Relaxed structures: Sc2MnPt9

In Sc2MnPt9, every Sc atom was replaced by Y or Hf. Each began in the structure of Sc2MnPt9, and the atoms and the lattice relaxed within its symmetry.

Sc2MnPt9 (I4/mmm), spin-polarized, not the ground state, relaxed in PBEsol:
{"group": "I4/mmm", "cell": {"a": 5.557, "c": 23.548}, "sites": [["Mn", "4e", 0, 0, 0.3316], ["Pt", "4c", 0, 0.5, 0], ["Pt", "8f", 0.25, 0.25, 0.25], ["Pt", "8g", 0, 0.5, 0.167], ["Pt", "16m", 0.248, 0.248, 0.4156], ["Sc", "2a", 0, 0, 0], ["Sc", "2b", 0, 0, 0.5], ["Sc", "4e", 0, 0, 0.1666]]}

Sc2MnPt9 (I4/mmm), spin-polarized, not the ground state, relaxed in r2SCAN:
{"group": "I4/mmm", "cell": {"a": 5.601, "c": 23.726}, "sites": [["Mn", "4e", 0, 0, 0.3316], ["Pt", "4c", 0, 0.5, 0], ["Pt", "8f", 0.25, 0.25, 0.25], ["Pt", "8g", 0, 0.5, 0.1669], ["Pt", "16m", 0.2485, 0.2485, 0.4158], ["Sc", "2a", 0, 0, 0], ["Sc", "2b", 0, 0, 0.5], ["Sc", "4e", 0, 0, 0.1667]]}

Y2MnPt9 (I4/mmm), spin-polarized, not the ground state, relaxed in r2SCAN:
{"group": "I4/mmm", "cell": {"a": 5.727, "c": 24.155}, "sites": [["Mn", "4e", 0, 0, 0.3299], ["Pt", "4c", 0, 0.5, 0], ["Pt", "8f", 0.25, 0.25, 0.25], ["Pt", "8g", 0, 0.5, 0.1679], ["Pt", "16m", 0.2442, 0.2442, 0.4137], ["Y", "2a", 0, 0, 0], ["Y", "2b", 0, 0, 0.5], ["Y", "4e", 0, 0, 0.1669]]}

Hf2MnPt9 (I4/mmm), spin-polarized, not the ground state, relaxed in r2SCAN:
{"group": "I4/mmm", "cell": {"a": 5.633, "c": 23.82}, "sites": [["Hf", "2a", 0, 0, 0], ["Hf", "2b", 0, 0, 0.5], ["Hf", "4e", 0, 0, 0.1674], ["Mn", "4e", 0, 0, 0.3313], ["Pt", "4c", 0, 0.5, 0], ["Pt", "8f", 0.25, 0.25, 0.25], ["Pt", "8g", 0, 0.5, 0.1668], ["Pt", "16m", 0.2494, 0.2494, 0.4162]]}

Y2MnPt9 (I4/mmm), held on the lattice of Sc2MnPt9, spin-polarized, relaxed in PBEsol:
{"group": "I4/mmm", "cell": {"a": 5.557, "c": 23.548}, "sites": [["Mn", "4e", 0, 0, 0.3304], ["Pt", "4c", 0, 0.5, 0], ["Pt", "8f", 0.25, 0.25, 0.25], ["Pt", "8g", 0, 0.5, 0.168], ["Pt", "16m", 0.2449, 0.2449, 0.4138], ["Y", "2a", 0, 0, 0], ["Y", "2b", 0, 0, 0.5], ["Y", "4e", 0, 0, 0.1669]]}

Y2MnPt9 (I4/mmm), held on the lattice of Sc2MnPt9, spin-polarized, relaxed in r2SCAN:
{"group": "I4/mmm", "cell": {"a": 5.602, "c": 23.727}, "sites": [["Mn", "4e", 0, 0, 0.3303], ["Pt", "4c", 0, 0.5, 0], ["Pt", "8f", 0.25, 0.25, 0.25], ["Pt", "8g", 0, 0.5, 0.1679], ["Pt", "16m", 0.245, 0.245, 0.4139], ["Y", "2a", 0, 0, 0], ["Y", "2b", 0, 0, 0.5], ["Y", "4e", 0, 0, 0.167]]}
